Relaxed structures: CoPdGe2

Films of CoPdGe2 with (100) faces were cut to different thicknesses. Each has the bulk's composition, and bare surfaces. Indices refer to the conventional cell of the ordered crystal (Pmn21). The in-plane lattice was held at the bulk's, and all atoms relaxed.

The (100) surface of CoPdGe2 (Pmn21), 5.1 Å film, relaxed in PBEsol (Quantum ESPRESSO):
12
Lattice="5.4983 0 0 0 6.0988 0 0 0 16.3969" pbc="T T F"
Pd 2.872 4.272 6.383
Ge 3.806 0.414 6.55
Ge 1.012 2.802 6.646
Co 0 4.853 6.832
Pd 0.003 1.149 8.198
Co 2.693 1.749 8.198
Ge 4.292 3.448 8.198
Ge 1.759 5.566 8.198
Co 0 4.853 9.565
Ge 3.806 0.414 9.847
Ge 1.012 2.802 9.751
Pd 2.872 4.272 10.014

The (100) surface of CoPdGe2 (Pmn21), 6.8 Å film, relaxed in PBEsol (Quantum ESPRESSO):
16
Lattice="5.4983 0 0 0 6.0988 0 0 0 18.0953" pbc="T T F"
Pd 2.924 4.252 6.44
Ge 3.798 0.413 6.541
Ge 1.052 2.833 6.669
Co 0.017 4.867 6.863
Pd 0.011 1.16 8.124
Co 2.737 1.791 8.178
Ge 1.756 5.608 8.165
Ge 4.395 3.471 8.254
Ge 3.852 0.421 9.841
Ge 0.993 2.559 9.931
Co 0.013 4.84 9.917
Pd 2.738 4.209 9.971
Co 2.732 1.818 11.232
Ge 1.697 5.882 11.426
Ge 4.45 3.463 11.554
Pd 5.324 1.203 11.655

The (100) surface of CoPdGe2 (Pmn21), 8.5 Å film, relaxed in PBEsol (Quantum ESPRESSO):
20
Lattice="5.4983 0 0 0 6.0988 0 0 0 19.7937" pbc="T T F"
Ge 3.781 0.4 6.526
Pd 2.886 4.247 6.533
Ge 1.015 2.794 6.621
Co 0.018 4.871 6.834
Co 2.716 1.814 8.104
Pd 5.449 1.161 8.166
Ge 1.712 5.656 8.172
Ge 4.452 3.472 8.254
Ge 3.721 0.511 9.897
Ge 1.09 2.53 9.897
Pd 2.754 4.216 9.897
Co 5.494 4.901 9.897
Ge 4.452 3.472 11.539
Pd 5.449 1.161 11.628
Ge 1.712 5.656 11.622
Co 2.716 1.814 11.69
Co 0.018 4.871 12.96
Ge 1.015 2.794 13.172
Ge 3.781 0.4 13.268
Pd 2.886 4.247 13.261

The (100) surface of CoPdGe2 (Pmn21), 10.2 Å film, relaxed in PBEsol (Quantum ESPRESSO):
24
Lattice="5.4983 0 0 0 6.0988 0 0 0 21.4922" pbc="T T F"
Ge 3.808 0.4 6.515
Pd 2.896 4.256 6.462
Ge 1.012 2.805 6.627
Co 0.024 4.867 6.831
Co 2.714 1.812 8.026
Pd 5.46 1.158 8.195
Ge 4.41 3.476 8.232
Ge 1.727 5.612 8.183
Co 0.014 4.887 9.82
Ge 3.664 0.532 9.866
Ge 1.16 2.553 9.856
Pd 2.812 4.235 9.996
Pd 5.435 1.186 11.496
Ge 4.584 3.582 11.626
Ge 1.589 5.602 11.636
Co 2.735 1.838 11.672
Ge 3.838 0.426 13.26
Ge 1.022 2.562 13.309
Pd 2.788 4.207 13.298
Co 0.035 4.861 13.466
Co 2.725 1.818 14.661
Ge 1.737 5.855 14.865
Pd 5.352 1.207 15.03
Ge 4.439 3.449 14.977
